Computed properties of HgZnS2 (Cm)

The starting structure is that of ZnS (P6_3mc), with 1/2 of the Zn replaced by Hg in one ordered arrangement.

The DFT code relaxed the cell in PBE, with the DFT code's soft PAW datasets, plane waves to 420 eV, Gaussian smearing of 0.02 eV. That geometry also served for r2SCAN. A copy was also relaxed with the machine-learned potential PET-OMAD-S.

Computing times, on virtual CPUs of a shared Intel Xeon (Granite Rapids) server
Method | k-points | One run
PBE | 6×6×3 | 3.1 min on 1 CPU
r2SCAN | 6×6×3 | 2.6 min on 1 CPU
PET-OMAD-S | n/a | under 1 s on 1 CPU
One run is the wall time to compute the 12-atom cell from scratch, at fixed geometry with those k-points, plus any analysis of its bands, orbitals and charges, which differs between methods.

Spin-orbit coupling is left out of the properties listed below, though the crystal holds Hg. The formation energy's elemental references include the S8 molecule.

Property | Method and value
Band gap (eV) | PBE gives 0.48, r2SCAN gives 0.84
Formation energy (eV/atom) | PBE gives −0.459, PET-OMAD-S gives −0.487
Volume per atom (Å³) | PBE gives 23.31, PET-OMAD-S gives 22.06
Bulk modulus (GPa) | PET-OMAD-S gives 66
Harmonic-mean electron mass (m_e) | PBE gives 0.074
Harmonic-mean hole mass (m_e) | PBE gives 0.21

In PBE the gap is direct; the valence edge is mainly S p; the conduction edge is mainly Hg s, S s and Zn s.

At 0 K, PET-OMAD-S finds no imaginary vibration in a supercell of 24 atoms.

data_HgZnS2
_symmetry_space_group_name_H-M 'Cm'
_symmetry_Int_Tables_number 8
_cell_length_a 14.939
_cell_length_b 4.011
_cell_length_c 9.696
_cell_angle_alpha 90
_cell_angle_beta 105.62
_cell_angle_gamma 90
loop_
_atom_site_label
_atom_site_fract_x
_atom_site_fract_y
_atom_site_fract_z
S1 0.0021 0 0.6447
S2 0.743 0 0.586
S3 0.3512 0 0.3345
S4 0.0699 0 0.2921
S5 0.6782 0 0.9842
S6 0.4016 0 0.9068
Zn1 0.8863 0 0.7684
Zn2 0.2255 0 0.4458
Zn3 0.9417 0 0.3966
Hg1 0.6124 0 0.7116
Hg2 0.5523 0 0.1183
Hg3 0.2858 0 0.061